Computed properties of Sr2SeH2 (I4/mmm)

The starting structure is a calculated one from the Alexandria database (agm002925931).

HSE06: hybrid DFT (VASP), gave the structure
r2SCAN: meta-GGA DFT (VASP), relaxed for itself
RPA@r2SCAN: random-phase approximation (VASP), at the HSE06 geometry
MACE-MPA-0: machine-learned potential, relaxed for itself

Computing times, on virtual CPUs of a shared Intel Xeon server
Method | k-points | One run
HSE06 (VASP) | 4×4×4 | not given
r2SCAN (VASP) | 7×7×7 | not given
r2SCAN-L (VASP) | 7×7×7 | not given
SCAN (GPAW) | 7×7×7 | 4.3 min on 2 CPUs
SCAN0 (VASP) | 4×4×4 | not given
RPA@r2SCAN (VASP) | n/a | not given
HSE06+BSE (VASP) | 7×7×7 | not given
MACE-MPA-0 | n/a | under 1 s on 1 CPU
One run is the wall time to compute the 5-atom cell from scratch, at fixed geometry with those k-points, plus any analysis of its bands, orbitals and charges, which differs between methods. Semilocal runs correct the energies, forces and stresses of HSE06 (VASP) for a coarse k-mesh, and a single run's time leaves them out. The time of a method with +BSE in its name includes its semilocal bands and screening, but not the run whose gap it borrows. The RPA's time for a cell covers about twenty starts of its program, on the primitive cell and several k-meshes, which count as one run.

The RPA's numerical error is about 5 meV per atom in a crystal with a clear gap and 15 in one without, or at times three times that, so it doesn't resolve smaller differences. The HSE06 k-mesh is coarse, which can put its gap about 0.05 eV off.

Property | Method and value
Band gap (eV) | HSE06 gives 3.10, r2SCAN gives 2.65
Formation energy (eV/atom) | HSE06 gives −1.216, r2SCAN gives −1.302, RPA@r2SCAN gives −1.299, MACE-MPA-0 gives −1.151
Volume per atom (Å³) | HSE06 gives 20.27, r2SCAN gives 20.30, MACE-MPA-0 gives 20.18
Bulk modulus (GPa) | MACE-MPA-0 gives 34
Harmonic-mean electron mass (m_e) | r2SCAN gives 0.446
Harmonic-mean hole mass (m_e) | r2SCAN gives 0.93

In HSE06 the gap is indirect; the valence edge is mainly Se p; the conduction edge is mainly Sr d. SCAN0 typically makes a semiconductor's gap 0.7 eV too wide. The hybrid SCAN0 in the program VASP disagrees on the band gap, giving 4.06 eV. Excitons were added by the Bethe-Salpeter equation (HSE06+BSE, in VASP), on r2SCAN bands moved rigidly to the gap of HSE06. The equation's k-mesh and limited bands can put its refractive index 5% off, or 10% near the absorption edge. HSE06's gap is often 1 to 3 eV too narrow in a wide-gap crystal, and about 1 eV in a thin film, which puts the excitons too low by as much, and an index up to 15% too high. In HSE06+BSE, the mean refractive index at 589 nm is 2.46.

At 0 K, PBEsol in the program Quantum ESPRESSO finds no imaginary vibration at the zone centre.

The crystal is tetragonal, I4/mmm (No. 139), with a = 3.962 Å, c = 12.912 Å. Its sites are H 4d (0, 1/2, 1/4); Se 2a (0, 0, 0); Sr 4e (0, 0, 0.3616). Sr has 4 H at 2.45 and 4 Se at 3.32 Å.